Computed properties of Li3SbTe4 (Cmmm)

Li3SbTe4 was built from Ag3SbTe4 (C2/m) by replacing Ag by Li.

The geometry is from r2SCAN (VASP, 520 eV cutoff) under symmetry constraints. Values from PBEsol (VASP) and the machine-learned potential PET-MAD-S 1.6 follow a separate relaxation.

Computing times, on virtual CPUs of a shared Intel Xeon server
Method | k-points | One run
r2SCAN (VASP) | 6×6×9 | not given
r2SCAN (GPAW) | 6×6×9 | 6.2 min on 8 CPUs
PBEsol (VASP) | 6×6×9 | not given
r2SCAN-L (VASP) | 6×6×9 | not given
HSE06 (VASP) | 6×6×8 | not given
PET-MAD-S 1.6 | n/a | under 1 s on 1 CPU
One run is the wall time to compute the 8-atom cell from scratch, at fixed geometry with those k-points, plus any analysis of its bands, orbitals and charges, which differs between methods. HSE06 (VASP) takes its exact exchange from every second k-point along each axis.

The cell's proportions changed by 51% as it relaxed. A machine-learned potential finds that this structure, once disturbed, distorts and gains at least 19 meV per atom. The density of states is a broadened average over interpolated bands, and can be 20% or more from the value at the Fermi level itself.

The crystal is orthorhombic, Cmmm (No. 65), with a = 6.770 Å, b = 11.992 Å, c = 5.073 Å. Its sites are Li 2a (0, 0, 0), 4f (1/4, 1/4, 1/2); Sb 2b (0, 1/2, 0); Te 4h (0.242, 0, 1/2), 4i (0, 0.2457, 0).

Property | r2SCAN | PBEsol | PET-MAD-S 1.6
Formation energy (eV/atom) | −0.580 | −0.515 | −0.603
Volume per atom (Å³) | 25.74 | 24.71 | 25.56
Bulk modulus (GPa) | n/a | n/a | 36
Density of states at E_F (states/eV per atom) | 0.21 | 0.21 | n/a

It has no band gap in r2SCAN, and the states at the Fermi level are mainly Te p. It has none in HSE06 either.

At 0 K, PET-MAD-S 1.6 finds it unstable, with imaginary vibration in a supercell of 64 atoms (down to 62i cm⁻¹).